Orthorhombic Cd2SeSO8 from first principles

Cd2SeSO8 was derived from CuSeO4 (Cmcm) by replacing 50% of the Se by S in an ordered pattern, then replacing Cu by Cd.

The geometry is from PBEsol (GPAW, 800 eV cutoff) under symmetry constraints. Single-point runs followed with the hybrid HSE06 (VASP). Values from the machine-learned potential SevenNet-0 follow a separate relaxation.

Computing times, on virtual CPUs of a shared server
Method | k-points | One run
PBEsol (GPAW) | 6×6×4 | 6.3 min on 8 CPUs
mBJ (VASP) | 6×6×4 | not given
HSE06 (VASP) | 3×3×2 | not given
SevenNet-0 | n/a | under 1 s on 1 CPU
One run is the wall time to compute the 12-atom cell from scratch, at fixed geometry with those k-points, plus any analysis of its bands, orbitals and charges, which differs between methods.

The HSE06 k-mesh misses a band edge, which was reached by a step of 0.09 eV along the PBEsol bands. The formation energy's elemental references include the S8 molecule.

Property | Method and value
Band gap (eV) | PBEsol gives 2.25, HSE06 gives 4.20
Formation energy (eV/atom) | PBEsol gives −1.157, SevenNet-0 gives −1.145
Volume per atom (Å³) | PBEsol gives 13.70, SevenNet-0 gives 14.56
Bulk modulus (GPa) | SevenNet-0 gives 50

In PBEsol the gap is indirect; the valence edge is mainly O p.

At 0 K, SevenNet-0 finds no imaginary vibration in a supercell of 48 atoms.

The crystal is orthorhombic (Amm2). Its primitive cell in POSCAR format:
Cd2SeSO8
1.0
-2.7464 0 4.1687
-2.7464 0 -4.1687
0 -7.178 0
O Cd S Se
8 2 1 1
Direct
0.7359 0.2641 0.9227
0.2583 0.7417 0.0521
0.2296 0.2755 0.25
0.7571 0.6897 0.75
0.7359 0.2641 0.5773
0.2583 0.7417 0.4479
0.7245 0.7704 0.25
0.3103 0.2429 0.75
0.9959 0.0041 0.5062
0.9959 0.0041 0.9938
0.6403 0.3597 0.75
0.3579 0.6421 0.25

Cd has 6 O at 2.23 to 2.34 Å; Se has 4 O at 1.65 to 1.68 Å; S has 4 O at 1.47 to 1.52 Å.